Crystal record: In3BP2As2 (Cmm2)

This crystal was built from In3GaP2Sb2 (Amm2; itself made from InP by substitution) by replacing Sb by As, then rearranging the Ga and In atoms into a pattern of space group Cmm2, then replacing Ga by B.

How was it computed?
The geometry is from HSE06 (VASP, 520 eV cutoff) under symmetry constraints. Values from r2SCAN (VASP) and the machine-learned potential PET-OMat-S follow a separate relaxation.

Computing times, on virtual CPUs of a shared AMD EPYC server
Method | k-points | One run
HSE06 (VASP) | 3×3×3 | 6 min on 8 CPUs
r2SCAN (VASP) | 4×4×4 | 3.9 min on 1 CPU
r2SCAN+D4 (VASP) | 4×4×4 | 5.7 min on 1 CPU
HLE17 (VASP) | 4×4×4 | 37 min on 1 CPU
r2SCAN0 (VASP) | 2×2×2 | 96 s on 4 CPUs
G0W0@HSE06 (VASP) | 3×3×3 | 47 min on 16 CPUs
PET-OMat-S | n/a | under 1 s on 1 CPU
One run is the wall time to compute the 8-atom cell from scratch, at fixed geometry with those k-points, plus any analysis of its bands, orbitals and charges, which differs between methods. Semilocal runs correct the energies, forces and stresses of HSE06 (VASP) for a coarse k-mesh, and a single run's time leaves them out.

The formation energy's elemental references include orthorhombic P. The HSE06 k-mesh is coarse, which can put its gap about 0.05 eV off.

Where are the atoms?
Orthorhombic, Cmm2 (No. 35), with a = 7.949 Å, b = 8.050 Å, c = 5.660 Å
P 4d (0.215, 0, 0.217)
B 2a (0, 0, 0.015)
In 2b (0, 1/2, 0.003), 4c (1/4, 1/4, 0.491)
As 4e (0, 0.215, 0.786)

What does the calculation predict?
Property | Method and value
Band gap (eV) | HSE06 gives 0.80, r2SCAN gives 0.38
Formation energy (eV/atom) | HSE06 gives −0.120, r2SCAN gives −0.150, PET-OMat-S gives −0.049
Volume per atom (Å³) | HSE06 gives 22.64, r2SCAN gives 22.77, PET-OMat-S gives 23.35
Bulk modulus (GPa) | PET-OMat-S gives 65
Harmonic-mean electron mass (m_e) | r2SCAN gives 0.239

In HSE06 the gap is indirect. r2SCAN0 typically makes a semiconductor's gap 0.7 eV too wide. The hybrid r2SCAN0 in the program VASP disagrees on the band gap, giving 1.57 eV. HLE17 in the program VASP disagrees on the harmonic-mean electron mass, giving 0.050 m_e. The tight-binding model GFN1-xTB has no result, as it relaxes the crystal to another structure.

What is known of its stability?
At 0 K, PET-OMat-S finds no imaginary vibration in a supercell of 64 atoms.